Relaxed structures: CsIF6

Films of CsIF6 with (11-20) faces were cut to different thicknesses. Each has the bulk's composition, and bare surfaces. Indices refer to the conventional cell of the ordered crystal (R-3). The in-plane lattice was held at the bulk's, and all atoms relaxed.

CsIF6 (R-3), relaxed in r2SCAN:
{"group": "R-3", "cell": {"a": 7.996, "c": 8.205}, "sites": [["Cs", "3a", 0, 0, 0], ["F", "18f", 0.0513, 0.2215, 0.6449], ["I", "3b", 0, 0, 0.5]]}

CsIF6 (R-3), relaxed in PBEsol:
{"group": "R-3", "cell": {"a": 8.111, "c": 8.273}, "sites": [["Cs", "3a", 0, 0, 0], ["F", "18f", 0.0676, 0.2231, 0.6439], ["I", "3b", 0, 0, 0.5]]}

CsIF6 (R-3), relaxed in HSE06:
{"group": "R-3", "cell": {"a": 8.245, "c": 8.518}, "sites": [["Cs", "3a", 0, 0, 0], ["F", "18f", 0.079, 0.2207, 0.6381], ["I", "3b", 0, 0, 0.5]]}

The (11-20) surface of CsIF6 (R-3), 4.1 Å film, relaxed in r2SCAN:
8
Lattice="5.3649 0.0147 0 -1.201 7.0558 0 0 0 16.0731" pbc="T T F"
F 0.615 6.12 6.515
F 4.232 0.567 6.922
F 1.842 1.788 7.598
I 2.682 0.007 8.037
Cs -0.601 3.528 8.037
F 2.322 5.283 8.475
F -0.068 6.504 9.152
F 3.549 0.951 9.558

The (11-20) surface of CsIF6 (R-3), 4.1 Å film, relaxed in PBEsol:
8
Lattice="5.4344 -0.0003 0 -1.2366 7.1284 0 0 0 16.0731" pbc="T T F"
F 3.876 0.871 6.668
F 0.36 6.233 6.651
I 2.717 0 8.037
F 1.6 1.676 8.007
Cs -0.618 3.564 8.037
F 2.598 5.452 8.066
F 3.838 0.896 9.422
F 0.322 6.257 9.405

The (11-20) surface of CsIF6 (R-3), 8.1 Å film, relaxed in r2SCAN:
16
Lattice="5.3649 0.0147 0 -1.201 7.0558 0 0 0 20.1277" pbc="T T F"
F 0.663 6.776 6.763
F 4.084 0.846 7.342
F 2.102 2.402 7.442
Cs -0.522 3.886 8.051
I 2.497 0.569 8.351
F 2.181 5.96 8.635
F -0.172 6.517 9.316
F 3.696 1.205 9.87
F 1.068 2.338 10.258
F 3.736 4.081 10.812
F 1.383 4.639 11.493
I 2.267 2.974 11.777
Cs 4.086 6.712 12.077
F 2.662 1.141 12.686
F 0.681 2.696 12.786
F 2.901 3.823 13.365

The (11-20) surface of CsIF6 (R-3), 8.1 Å film, relaxed in PBEsol:
16
Lattice="5.4344 -0.0003 0 -1.2366 7.1284 0 0 0 20.1277" pbc="T T F"
F 0.627 6.886 6.689
F 4.108 0.943 7.235
F 2.057 2.44 7.524
Cs -0.522 3.92 8.149
I 2.548 0.582 8.288
F 2.245 6.04 8.525
F -0.135 6.603 9.296
F 3.731 1.249 9.809
F 1.085 2.315 10.319
F 3.715 4.089 10.832
F 1.335 4.652 11.603
I 2.268 2.982 11.84
Cs 4.102 6.772 11.978
F 2.759 1.124 12.604
F 0.708 2.621 12.893
F 2.953 3.806 13.439

The (11-20) surface of CsIF6 (R-3), 8.1 Å film, relaxed in HSE06:
16
Lattice="5.5426 0.03 0 -1.2215 7.3076 0 0 0 20.1277" pbc="T T F"
F 0.622 7.183 6.666
F 4.014 1.053 7.132
F 2.039 2.503 7.514
I 2.554 0.647 8.237
Cs -0.567 4.018 8.172
F 2.315 6.349 8.374
F -0.009 6.692 9.243
F 3.832 1.295 9.651
F 1.1 2.389 10.477
F 3.719 4.299 10.885
F 1.395 4.642 11.754
I 2.378 3.036 11.89
Cs 4.277 6.973 11.956
F 2.893 1.18 12.614
F 0.918 2.631 12.996
F 3.088 3.808 13.461

The (11-20) surface of CsIF6 (R-3), 12.2 Å film, relaxed in r2SCAN:
24
Lattice="5.3649 0.0147 0 -1.201 7.0558 0 0 0 24.1824" pbc="T T F"
F 0.564 6.944 6.796
F 4.004 0.969 7.152
F 2.073 2.548 7.51
Cs -0.55 4.025 8.109
I 2.549 0.703 8.333
F 2.236 6.078 8.531
F -0.098 6.634 9.346
F 3.924 1.352 9.653
F 1.272 2.752 10.43
F 3.716 4.06 11.071
F 1.36 5.342 11.665
Cs 0 0 12.091
I 2.082 3.535 12.091
F 2.804 1.728 12.517
F 0.448 3.01 13.112
F 2.892 4.319 13.752
F 0.24 5.719 14.529
F 4.261 0.437 14.836
F 1.928 0.993 15.651
I 1.615 6.368 15.85
Cs 4.714 3.045 16.074
F 2.091 4.523 16.672
F 0.16 6.102 17.031
F 3.6 0.126 17.387

The (11-20) surface of CsIF6 (R-3), 12.2 Å film, relaxed in PBEsol:
24
Lattice="5.4344 -0.0003 0 -1.2366 7.1284 0 0 0 24.1824" pbc="T T F"
F 0.441 6.815 6.637
F 3.976 0.881 6.887
F 1.978 2.398 7.556
I 2.58 0.507 8.142
Cs -0.61 3.941 8.116
F 2.274 5.94 8.265
F -0.015 6.61 9.348
F 3.926 1.177 9.484
F 1.142 2.858 10.481
F 3.654 4.131 10.965
F 1.347 5.392 11.821
Cs 0 0 12.091
I 2.099 3.564 12.091
F 2.85 1.736 12.361
F 0.543 2.997 13.217
F 3.056 4.271 13.701
F 0.272 5.951 14.698
F 4.213 0.518 14.835
F 1.924 1.188 15.918
I 1.618 6.621 16.041
Cs 4.807 3.187 16.066
F 2.22 4.73 16.626
F 0.222 6.247 17.295
F 3.757 0.314 17.545

The (11-20) surface of CsIF6 (R-3), 12.2 Å film, relaxed in HSE06:
24
Lattice="5.5426 0.03 0 -1.2215 7.3076 0 0 0 24.1824" pbc="T T F"
F 0.379 7.242 6.745
F 3.821 1.049 6.819
F 1.965 2.539 7.523
Cs -0.618 4.172 8.074
I 2.581 0.696 8.172
F 2.303 6.361 8.168
F 4.11 1.331 9.298
F 0.103 6.778 9.339
F 1.176 3.071 10.478
F 3.665 4.31 10.965
F 1.398 5.492 11.974
Cs 0 0 12.091
I 2.161 3.669 12.091
F 2.923 1.845 12.209
F 0.656 3.027 13.217
F 3.146 4.267 13.705
F 4.218 0.56 14.843
F 0.211 6.006 14.884
F 2.018 0.976 16.014
I 1.74 6.642 16.01
Cs 4.939 3.166 16.108
F 2.356 4.799 16.659
F 3.942 0.096 17.438
F 0.5 6.288 17.364

The (11-20) surface of CsIF6 (R-3), 16.2 Å film, relaxed in r2SCAN:
32
Lattice="5.3649 0.0147 0 -1.201 7.0558 0 0 0 28.237" pbc="T T F"
F 0.593 6.417 7.034
F 4.008 0.433 7.331
F 2.081 2.009 7.577
Cs -0.519 3.577 8.128
I 2.56 0.255 8.539
F 2.261 5.643 8.845
F -0.106 6.18 9.531
F 3.967 1.039 9.758
F 1.335 2.364 10.415
F 3.836 4.038 11.062
I 2.073 3.736 11.867
F 1.627 5.741 11.98
Cs 0.125 0.131 12.213
F 2.825 2.084 12.446
F 0.659 3.261 13.121
F 2.987 4.28 13.436
F 0.577 6.318 14.801
F 4.106 0.282 15.116
F 1.94 1.458 15.791
Cs 4.64 3.412 16.024
F 1.936 4.857 16.258
I 1.49 6.862 16.37
F -0.272 6.56 17.175
F 3.429 1.179 17.822
F 0.798 2.504 18.479
F 3.669 4.418 18.706
F 1.302 4.956 19.392
I 2.205 3.288 19.698
Cs 4.083 7.022 20.109
F 2.684 1.534 20.66
F 0.757 3.109 20.906
F 2.97 4.181 21.203

The (11-20) surface of CsIF6 (R-3), 16.2 Å film, relaxed in PBEsol:
32
Lattice="5.4344 -0.0003 0 -1.2366 7.1284 0 0 0 28.237" pbc="T T F"
F 0.457 6.525 6.699
F 3.972 0.571 6.949
F 1.963 2.087 7.506
Cs -0.592 3.649 8.11
I 2.564 0.243 8.199
F 2.258 5.681 8.376
F -0.063 6.328 9.356
F 3.922 0.97 9.514
F 1.164 2.548 10.45
F 3.708 4.065 10.954
Cs 0.038 0.057 12.028
I 2.056 3.651 11.977
F 1.525 5.633 11.966
F 2.872 1.943 12.38
F 0.671 3.103 13.278
F 3.093 4.209 13.502
F 0.487 6.484 14.735
F 4.146 0.46 14.959
F 1.944 1.621 15.857
Cs 4.778 3.507 16.209
F 2.054 5.059 16.271
I 1.524 7.042 16.26
F -0.128 6.627 17.283
F 3.652 1.016 17.787
F 0.894 2.594 18.723
F 3.643 4.365 18.881
F 1.321 5.011 19.861
I 2.252 3.321 20.038
Cs 4.172 7.044 20.127
F 2.853 1.477 20.731
F 0.844 2.993 21.289
F 3.123 4.168 21.538
